Relaxed structures: Sr4PtO6

In Sr4PtO6, every Sr atom was replaced by Ca, Ba or Pb. Each began in the structure of Sr4PtO6, and the atoms and the lattice relaxed within its symmetry.

Ca4PtO6 (R-3c), relaxed in PBEsol (VASP):
{"group": "R-3c", "cell": {"a": 9.279, "c": 11.176}, "sites": [["Ca", "6a", 0, 0, 0.25], ["Ca", "18e", 0, 0.3635, 0.25], ["O", "36f", 0.0336, 0.1929, 0.3951], ["Pt", "6b", 0, 0, 0]]}

Ba4PtO6 (R-3c), relaxed in PBEsol (VASP):
{"group": "R-3c", "cell": {"a": 10.209, "c": 12.68}, "sites": [["Ba", "6a", 0, 0, 0.25], ["Ba", "18e", 0, 0.3677, 0.75], ["O", "36f", 0.0204, 0.1768, 0.9058], ["Pt", "6b", 0, 0, 0]]}

Ca4PtO6 (R-3c), held on the lattice of Sr4PtO6, relaxed in PBEsol (VASP):
{"group": "R-3c", "cell": {"a": 9.696, "c": 11.86}, "sites": [["Ca", "6a", 0, 0, 0.25], ["Ca", "18e", 0, 0.3587, 0.25], ["O", "36f", 0.0404, 0.1892, 0.3973], ["Pt", "6b", 0, 0, 0]]}
